Crystal record: Sc4Si5Ge3 (Cm)

This crystal was modelled from ZrSi2 (Cmcm) by replacing 37.5% of the Si by Ge in an ordered pattern, then replacing Zr by Sc.

Method
The geometry is from r2SCAN (our DFT code, 500 eV cutoff) under symmetry constraints. Values from the hybrid HSE06 (our DFT code) and PBEsol (our DFT code) follow a separate relaxation.

Computing times, on virtual CPUs of a shared AMD EPYC server
Method | k-points | One run
r2SCAN (our DFT code) | 6×6×4 | 92 s on 1 CPU
r2SCAN (GPAW) | 6×6×4 | not given
PBEsol (our DFT code) | 6×6×4 | 52 s on 1 CPU
rMS-RPBEl (VASP) | 6×6×4 | not given
revTPSS (VASP) | 6×6×4 | not given
HSE06 (our DFT code) | 6×6×4 | 2.2 min on 4 CPUs
One run is the wall time to compute the 12-atom cell from scratch, at fixed geometry with those k-points, plus any analysis of its bands, orbitals and charges, which differs between methods.

HSE06 tends to make a metal's bands too wide and its moments too large, so a GGA is often nearer to measurement. The density of states is a broadened average over interpolated bands, and can be 20% or more from the value at the Fermi level itself.

Structure
The crystal is monoclinic (Cm). Its primitive cell in POSCAR format:
Sc4Si5Ge3
1.0
-3.7708 0.0013 -3.7063
3.7708 -0.0013 -3.7063
-1.8829 -7.4744 0
Si Ge Sc
5 3 4
Direct
0.0978 0.6528 0.1086
0.5972 0.1522 0.1086
0.75 0.0002 0.5005
0.2498 0.5 0.5005
0.7511 0.4989 0.4959
0.4006 0.8494 0.8966
0.9017 0.3483 0.8969
0.2508 0.9992 0.4961
0.9258 0.821 0.7908
0.429 0.3242 0.7908
0.5744 0.6756 0.2075
0.0717 0.1783 0.2073

Properties
Formation energy (eV/atom): r2SCAN gives −0.527, HSE06 gives −0.534, PBEsol gives −0.619
Volume per atom (Å³): r2SCAN gives 17.41, HSE06 gives 17.24, PBEsol gives 16.77
Bulk modulus (GPa): PBEsol gives 96
Density of states within 0.4 eV of E_F (states/eV per atom): r2SCAN gives 0.38, HSE06 gives 0.33, PBEsol gives 0.40
Shear modulus (GPa): PBEsol gives 76
Debye temperature from elasticity (K): PBEsol gives 530

It has no band gap in r2SCAN, and the states at the Fermi level are mainly Sc d and Si p. It has none in HSE06 either.

Stability
At 0 K, PBEsol finds no imaginary vibration at the zone centre.